Relaxed structures: LuBi2O4I

In LuBi2O4I, one Lu atom in 4 was replaced by Cd or Yb. All runs used one cell of 32 atoms, in which the atoms and the lattice relaxed.

LuBi2O4I (P4/mmm), relaxed in r2SCAN (VASP):
{"group": "P4/mmm", "cell": {"a": 3.887, "c": 9.658}, "sites": [["Bi", "2h", 0.5, 0.5, 0.2537], ["I", "1b", 0, 0, 0.5], ["Lu", "1a", 0, 0, 0], ["O", "4i", 0, 0.5, 0.1389]]}

Cd substituting for Lu in LuBi2O4I (P4/mmm), 1 in 4, spin-polarized, relaxed in r2SCAN (VASP):
{"group": "I4/mmm", "cell": {"a": 7.759, "c": 20.074}, "sites": [["Bi", "16m", 0.2494, 0.2494, 0.1217], ["Cd", "2a", 0, 0, 0], ["I", "4d", 0, 0.5, 0.25], ["I", "4e", 0, 0, 0.2484], ["Lu", "2b", 0, 0, 0.5], ["Lu", "4c", 0, 0.5, 0], ["O", "16n", 0, 0.2482, 0.4332], ["O", "16n", 0, 0.2572, 0.0694]]}

Cd substituting for Lu in LuBi2O4I (P4/mmm), 1 in 4, spin-polarized, relaxed in PBEsol (VASP):
{"group": "I4/mmm", "cell": {"a": 7.748, "c": 19.073}, "sites": [["Bi", "16m", 0.2493, 0.2493, 0.1279], ["Cd", "2a", 0, 0, 0], ["I", "4d", 0, 0.5, 0.25], ["I", "4e", 0, 0, 0.2486], ["Lu", "2b", 0, 0, 0.5], ["Lu", "4c", 0, 0.5, 0], ["O", "16n", 0, 0.2482, 0.4305], ["O", "16n", 0, 0.2571, 0.0721]]}

Yb substituting for Lu in LuBi2O4I (P4/mmm), 1 in 4, relaxed in r2SCAN (VASP):
{"group": "I4/mmm", "cell": {"a": 7.74, "c": 20.149}, "sites": [["Bi", "16m", 0.2489, 0.2489, 0.121], ["I", "4d", 0, 0.5, 0.25], ["I", "4e", 0, 0, 0.2487], ["Lu", "2b", 0, 0, 0.5], ["Lu", "4c", 0, 0.5, 0], ["O", "16n", 0, 0.2484, 0.4334], ["O", "16n", 0, 0.2555, 0.0685], ["Yb", "2a", 0, 0, 0]]}

Yb substituting for Lu in LuBi2O4I (P4/mmm), 1 in 4, relaxed in PBEsol (VASP):
{"group": "I4/mmm", "cell": {"a": 7.733, "c": 19.081}, "sites": [["Bi", "16m", 0.2488, 0.2488, 0.1276], ["I", "4d", 0, 0.5, 0.25], ["I", "4e", 0, 0, 0.2488], ["Lu", "2b", 0, 0, 0.5], ["Lu", "4c", 0, 0.5, 0], ["O", "16n", 0, 0.2483, 0.4306], ["O", "16n", 0, 0.2555, 0.0713], ["Yb", "2a", 0, 0, 0]]}
